Relaxed structures: Mg3Cd2ZnS6

In Mg3Cd2ZnS6, every S atom was replaced by O, Se or Te. Each began in the structure of Mg3Cd2ZnS6, and the atoms and the lattice relaxed within its symmetry.

Mg3Cd2ZnS6 (P3m1), relaxed in PBEsol (VASP):
{"group": "P3m1", "cell": {"a": 4.012, "c": 19.574}, "sites": [["Cd", "1a", 0, 0, 0.5035], ["Cd", "1c", "2/3", "1/3", 0.3267], ["Mg", "1a", 0, 0, 0.8367], ["Mg", "1c", "2/3", "1/3", 0.0015], ["Mg", "1c", "2/3", "1/3", 0.6718], ["S", "1a", 0, 0, 0.2797], ["S", "1a", 0, 0, 0.6324], ["S", "1a", 0, 0, 0.9616], ["S", "1c", "2/3", "1/3", 0.1271], ["S", "1c", "2/3", "1/3", 0.4556], ["S", "1c", "2/3", "1/3", 0.7967], ["Zn", "1a", 0, 0, 0.1608]]}

Mg3Cd2ZnS6 (P3m1), relaxed in HSE06 (VASP):
{"group": "P3m1", "cell": {"a": 4.038, "c": 19.684}, "sites": [["Cd", "1a", 0, 0, 0.5044], ["Cd", "1c", "2/3", "1/3", 0.3268], ["Mg", "1a", 0, 0, 0.8366], ["Mg", "1c", "2/3", "1/3", 0.0002], ["Mg", "1c", "2/3", "1/3", 0.6729], ["S", "1a", 0, 0, 0.2795], ["S", "1a", 0, 0, 0.634], ["S", "1a", 0, 0, 0.9609], ["S", "1c", "2/3", "1/3", 0.1251], ["S", "1c", "2/3", "1/3", 0.4564], ["S", "1c", "2/3", "1/3", 0.7973], ["Zn", "1a", 0, 0, 0.1599]]}

Mg3Cd2ZnO6 (P3m1), relaxed in HSE06 (VASP):
{"group": "P3m1", "cell": {"a": 3.366, "c": 16.344}, "sites": [["Cd", "1a", 0, 0, 0.5149], ["Cd", "1c", "2/3", "1/3", 0.3235], ["Mg", "1a", 0, 0, 0.838], ["Mg", "1c", "2/3", "1/3", 0.6842], ["Mg", "1c", "2/3", "1/3", 0.9921], ["O", "1a", 0, 0, 0.2687], ["O", "1a", 0, 0, 0.6513], ["O", "1a", 0, 0, 0.9578], ["O", "1c", "2/3", "1/3", 0.1126], ["O", "1c", "2/3", "1/3", 0.4589], ["O", "1c", "2/3", "1/3", 0.8041], ["Zn", "1a", 0, 0, 0.148]]}

Mg3Cd2ZnSe6 (P3m1), relaxed in PBEsol (VASP):
{"group": "P3m1", "cell": {"a": 4.204, "c": 20.578}, "sites": [["Cd", "1a", 0, 0, 0.5026], ["Cd", "1c", "2/3", "1/3", 0.3276], ["Mg", "1a", 0, 0, 0.8365], ["Mg", "1c", "2/3", "1/3", 0.0022], ["Mg", "1c", "2/3", "1/3", 0.6708], ["Se", "1a", 0, 0, 0.2811], ["Se", "1a", 0, 0, 0.6307], ["Se", "1a", 0, 0, 0.9614], ["Se", "1c", "2/3", "1/3", 0.1278], ["Se", "1c", "2/3", "1/3", 0.4556], ["Se", "1c", "2/3", "1/3", 0.7958], ["Zn", "1a", 0, 0, 0.162]]}

Mg3Cd2ZnSe6 (P3m1), relaxed in HSE06 (VASP):
{"group": "P3m1", "cell": {"a": 4.227, "c": 20.684}, "sites": [["Cd", "1a", 0, 0, 0.5036], ["Cd", "1c", "2/3", "1/3", 0.3276], ["Mg", "1a", 0, 0, 0.8364], ["Mg", "1c", "2/3", "1/3", 0.0009], ["Mg", "1c", "2/3", "1/3", 0.6718], ["Se", "1a", 0, 0, 0.2809], ["Se", "1a", 0, 0, 0.6322], ["Se", "1a", 0, 0, 0.9609], ["Se", "1c", "2/3", "1/3", 0.1259], ["Se", "1c", "2/3", "1/3", 0.4563], ["Se", "1c", "2/3", "1/3", 0.7963], ["Zn", "1a", 0, 0, 0.1612]]}

Mg3Cd2ZnTe6 (P3m1), relaxed in PBEsol (VASP):
{"group": "P3m1", "cell": {"a": 4.518, "c": 22.265}, "sites": [["Cd", "1a", 0, 0, 0.4999], ["Cd", "1c", "2/3", "1/3", 0.3287], ["Mg", "1a", 0, 0, 0.8365], ["Mg", "1c", "2/3", "1/3", 0.0046], ["Mg", "1c", "2/3", "1/3", 0.6684], ["Te", "1a", 0, 0, 0.2838], ["Te", "1a", 0, 0, 0.6261], ["Te", "1a", 0, 0, 0.9618], ["Te", "1c", "2/3", "1/3", 0.1305], ["Te", "1c", "2/3", "1/3", 0.4549], ["Te", "1c", "2/3", "1/3", 0.7937], ["Zn", "1a", 0, 0, 0.1651]]}

Mg3Cd2ZnTe6 (P3m1), relaxed in HSE06 (VASP):
{"group": "P3m1", "cell": {"a": 4.551, "c": 22.407}, "sites": [["Cd", "1a", 0, 0, 0.5011], ["Cd", "1c", "2/3", "1/3", 0.3288], ["Mg", "1a", 0, 0, 0.8363], ["Mg", "1c", "2/3", "1/3", 0.0031], ["Mg", "1c", "2/3", "1/3", 0.6694], ["Te", "1a", 0, 0, 0.2835], ["Te", "1a", 0, 0, 0.6279], ["Te", "1a", 0, 0, 0.9612], ["Te", "1c", "2/3", "1/3", 0.1285], ["Te", "1c", "2/3", "1/3", 0.4556], ["Te", "1c", "2/3", "1/3", 0.7943], ["Zn", "1a", 0, 0, 0.1642]]}

Mg3Cd2ZnSe6 (P3m1), held on the lattice of Mg3Cd2ZnS6, relaxed in PBEsol (VASP):
{"group": "P3m1", "cell": {"a": 4.012, "c": 19.574}, "sites": [["Cd", "1a", 0, 0, 0.5052], ["Cd", "1c", "2/3", "1/3", 0.3276], ["Mg", "1a", 0, 0, 0.8366], ["Mg", "1c", "2/3", "1/3", 0.0008], ["Mg", "1c", "2/3", "1/3", 0.6724], ["Se", "1a", 0, 0, 0.2786], ["Se", "1a", 0, 0, 0.6338], ["Se", "1a", 0, 0, 0.9614], ["Se", "1c", "2/3", "1/3", 0.1264], ["Se", "1c", "2/3", "1/3", 0.4559], ["Se", "1c", "2/3", "1/3", 0.7973], ["Zn", "1a", 0, 0, 0.1581]]}

Mg3Cd2ZnSe6 (P3m1), held on the lattice of Mg3Cd2ZnS6, relaxed in HSE06 (VASP):
{"group": "P3m1", "cell": {"a": 4.038, "c": 19.685}, "sites": [["Cd", "1a", 0, 0, 0.506], ["Cd", "1c", "2/3", "1/3", 0.3277], ["Mg", "1a", 0, 0, 0.8364], ["Mg", "1c", "2/3", "1/3", 0.6731], ["Mg", "1c", "2/3", "1/3", 0.9996], ["Se", "1a", 0, 0, 0.2787], ["Se", "1a", 0, 0, 0.6349], ["Se", "1a", 0, 0, 0.9609], ["Se", "1c", "2/3", "1/3", 0.1248], ["Se", "1c", "2/3", "1/3", 0.4565], ["Se", "1c", "2/3", "1/3", 0.7977], ["Zn", "1a", 0, 0, 0.1578]]}
